Computed properties of MgCu2SnSSe3 (Cm)

This crystal was modelled from MgAg2SiSSe3 (Cm) by replacing Si by Sn, then replacing Ag by Cu.

r2SCAN: meta-GGA DFT, gave the structure
HSE06: hybrid DFT, relaxed for itself
PBEsol: plane-wave DFT, relaxed for itself
PET-OMat-S: machine-learned potential, relaxed for itself

Computing times, on virtual CPUs of a shared Intel Xeon server
Method | k-points | One run
r2SCAN | 5×5×5 | 3.2 min on 1 CPU
PBEsol | 5×5×5 | 2.2 min on 1 CPU
HSE06 | 3×3×3 | 2.2 min on 1 CPU
PET-OMat-S | n/a | under 1 s on 1 CPU
One run is the wall time to compute the 8-atom cell from scratch, at fixed geometry with those k-points, plus any analysis of its bands, orbitals and charges, which differs between methods. Semilocal runs correct the energies, forces and stresses of HSE06 for a coarse k-mesh, and a single run's time leaves them out.

The formation energy's elemental references include the S8 molecule. The HSE06 k-mesh is coarse, which can put its gap about 0.05 eV off.

data_MgCu2SnSSe3
_symmetry_space_group_name_H-M 'Cm'
_symmetry_Int_Tables_number 8
_cell_length_a 8.094
_cell_length_b 8.106
_cell_length_c 6.928
_cell_angle_alpha 90
_cell_angle_beta 125.57
_cell_angle_gamma 90
loop_
_atom_site_label
_atom_site_fract_x
_atom_site_fract_y
_atom_site_fract_z
Mg1 0.5174 0 0.5235
Sn1 0.001 0 0.5128
S1 0.8915 0 0.7794
Se1 0.391 0 0.7907
Se2 0.367 0.2483 0.2371
Cu1 0.4981 0.2644 0.9989

Mg has 1 S at 2.46 and 3 Se at 2.58 Å; Cu has 1 S at 2.28 and 3 Se at 2.43 to 2.44 Å; Sn has 1 S at 2.47 and 3 Se at 2.56 to 2.57 Å.

At 0 K, r2SCAN finds no imaginary vibration at the zone centre.

Property | r2SCAN | HSE06 | PBEsol | PET-OMat-S
Band gap (eV) | 0.33 | 1.15 | 0.03 | n/a
Formation energy (eV/atom) | −0.648 | −0.675 | −0.524 | −0.539
Volume per atom (Å³) | 23.11 | 23.40 | 22.71 | 23.71
Bulk modulus (GPa) | n/a | n/a | 64 | 55
Harmonic-mean electron mass (m_e) | 0.085 | 0.150 | n/a | n/a
Harmonic-mean hole mass (m_e) | 0.26 | 0.37 | n/a | n/a

In r2SCAN the gap is direct; the valence edge is mainly Cu d and Se p.